Tetragonal Sc2Ga2AlAs5 from first principles

This crystal was derived from In2Ga2AlSb5 (I-4m2; itself made from GaSb by substitution) by replacing Sb by As, then replacing In by Sc.

Method
Structure relaxed by r2SCAN in a DFT program. Relaxed separately: the hybrid HSE06 and PBEsol.

Computing times, on virtual CPUs of a shared Intel Xeon server
Method | k-points | One run
r2SCAN | 8×8×8 | 2.3 min on 2 CPUs
PBEsol | 8×8×8 | 2.2 min on 1 CPU
HSE06 | 8×8×8 | 93 s on 16 CPUs
HISS | 8×8×8 | 2 min on 16 CPUs
One run is the wall time to compute the 10-atom cell from scratch, at fixed geometry with those k-points, plus any analysis of its bands, orbitals and charges, which differs between methods.

Structure
The crystal is tetragonal (I-4m2). Its primitive cell in extended XYZ format, in Å:
10
Lattice="0 -4.0869 0 -4.0869 0 0 2.0435 -2.0435 -14.9838" pbc="T T T"
Al -2.043 -2.043 0
Ga 0 -4.087 -8.888
Ga -2.043 -2.043 -6.095
Sc 0 -4.087 -3.048
Sc -2.043 -2.043 -11.935
As -2.043 -4.087 -7.492
As 0 -2.043 -4.696
As -2.043 -4.087 -1.403
As -2.043 -4.087 -13.581
As 0 -2.043 -10.287

Sc has 4 As at 2.62 to 2.63 Å; Al has 4 As at 2.48 Å; Ga has 4 As at 2.48 Å.

Properties
Property | r2SCAN | HSE06 | PBEsol
Band gap (eV) | 1.10 | 1.49 | 0.68
Formation energy (eV/atom) | −0.690 | −0.681 | −0.479
Volume per atom (Å³) | 25.03 | 25.17 | 24.72
Harmonic-mean electron mass (m_e) | 0.211 | 0.199 | 0.171
Harmonic-mean hole mass (m_e) | 0.56 | 0.55 | 0.50
Highest TO phonon at Γ (cm⁻¹) | 359 | n/a | 351

In r2SCAN the gap is direct; the valence edge is mainly As p; the conduction edge is mainly Sc d and Ga s. The hybrid HISS in a DFT program disagrees on the band gap, giving 1.87 eV.

Stability
At 0 K, r2SCAN finds no imaginary vibration at the zone centre, though PBEsol finds a vibration that is very soft or unstable.